Computed properties of Na2Li2OTe (R-3m)

The starting structure is that of Li2O (Fm-3m), with half of the O replaced by Te and half of the Li replaced by Na in one ordered arrangement.

How was it computed?
The geometry is from PBEsol (VASP, 520 eV cutoff) under symmetry constraints. Single-point runs followed with the hybrid HSE06@PBE (GPAW). Values from the machine-learned potential MACE-MPA-0 follow a separate relaxation.

Computing times, on virtual CPUs of a shared server
Method | k-points | One run
PBEsol (VASP) | 6×6×6 | not given
r2SCAN+D3(BJ) (GPAW) | 6×6×6 | 12 min on 2 CPUs
HSE06@PBE (GPAW) | 4×4×4 | 5.7 min on 2 CPUs
MACE-MPA-0 | n/a | under 1 s on 1 CPU
One run is the wall time to compute the 6-atom cell from scratch, at fixed geometry with those k-points, plus any analysis of its bands, orbitals and charges, which differs between methods.

A machine-learned potential finds that this structure, once disturbed, distorts and gains at least 307 meV per atom. Spin-orbit coupling is left out of the properties listed below, though the crystal holds Te.

Where are the atoms?
data_Na2Li2OTe
_symmetry_space_group_name_H-M 'R-3m'
_symmetry_Int_Tables_number 166
_cell_length_a 4.461
_cell_length_b 4.461
_cell_length_c 21.123
_cell_angle_alpha 90
_cell_angle_beta 90
_cell_angle_gamma 120
loop_
_atom_site_label
_atom_site_fract_x
_atom_site_fract_y
_atom_site_fract_z
Li1 0 0 0.3615
O1 0 0 0
Na1 0 0 0.1044
Te1 0 0 0.5

What is known of its stability?
At 0 K, PBEsol finds it unstable, with imaginary vibration at the zone centre (down to 262i cm⁻¹).

What does the calculation predict?
Method | Band gap (eV) | Formation energy (eV/atom) | Volume per atom (Å³) | Harmonic-mean electron mass (m_e)
PBEsol | 0.61 | −0.906 | 20.22 | 0.251
HSE06@PBE | 1.33 | n/a | n/a | n/a
MACE-MPA-0 | n/a | −0.961 | 20.92 | n/a

In PBEsol the gap is direct; the valence edge is mainly Te p; the conduction edge is mainly Li s, O s and Te s. Local-orbital PBE in the program CP2K disagrees on the band gap, giving 0.23 eV.